Monoclinic Sn3SiGe2C6 from first principles

Sn3SiGe2C6 was derived from SnSiC2 (R3m; itself made from SiGe by substitution) by replacing 66.7% of the Si by Ge in an ordered pattern.

Structure relaxed by PBE in our DFT code. Also run on that structure: SCAN (VASP). Relaxed separately: the machine-learned potential PET-OMAD-S.

The formation energy's elemental references include diamond-cubic C.

The crystal is monoclinic (Cm). Its primitive cell in POSCAR format:
Sn3SiGe2C6
1.0
-5.1088 2.9489 0.0004
-5.1088 -2.9489 -0.0004
0 -1.9651 5.5777
C Ge Si Sn
6 2 1 3
Direct
0.951 0.7144 0.8566
0.2856 0.049 0.8566
0.6146 0.3854 0.8411
0.1449 0.8551 0.3959
0.466 0.2152 0.3949
0.7848 0.534 0.3949
0.8344 0.8317 0.5047
0.1683 0.1656 0.5047
0.5021 0.4979 0.5043
0.9989 0.0011 0.9988
0.3351 0.3355 0.9987
0.6645 0.6649 0.9987

Si has 4 C at 1.88 to 1.99 Å; Sn has 4 C at 2.12 to 2.22 Å; Ge has 4 C at 1.96 to 2.10 Å.

Property | Method and value
Band gap (eV) | PBE gives 1.18, SCAN gives 1.38
Formation energy (eV/atom) | PBE gives 0.558, PET-OMAD-S gives 0.556
Volume per atom (Å³) | PBE gives 14.01, PET-OMAD-S gives 13.63
Mean static permittivity | PBE gives 12.8
Bulk modulus (GPa) | PBE gives 146, PET-OMAD-S gives 153
Harmonic-mean hole mass (m_e) | PBE gives 0.32

In PBE the gap is indirect; the valence edge is mainly C p.

At 0 K, PBE finds no imaginary vibration at the zone centre. In PBE it is unstable against its elements.

Computing times, on virtual CPUs of a shared Intel Xeon (Granite Rapids) server
Method | k-points | One run
PBE (our DFT code) | 5×5×4 | 92 s on 1 CPU
SCAN (VASP) | 5×5×4 | not given
PET-OMAD-S | n/a | under 1 s on 1 CPU
One run is the wall time to compute the 12-atom cell from scratch, at fixed geometry with those k-points, plus any analysis of its bands, orbitals and charges, which differs between methods.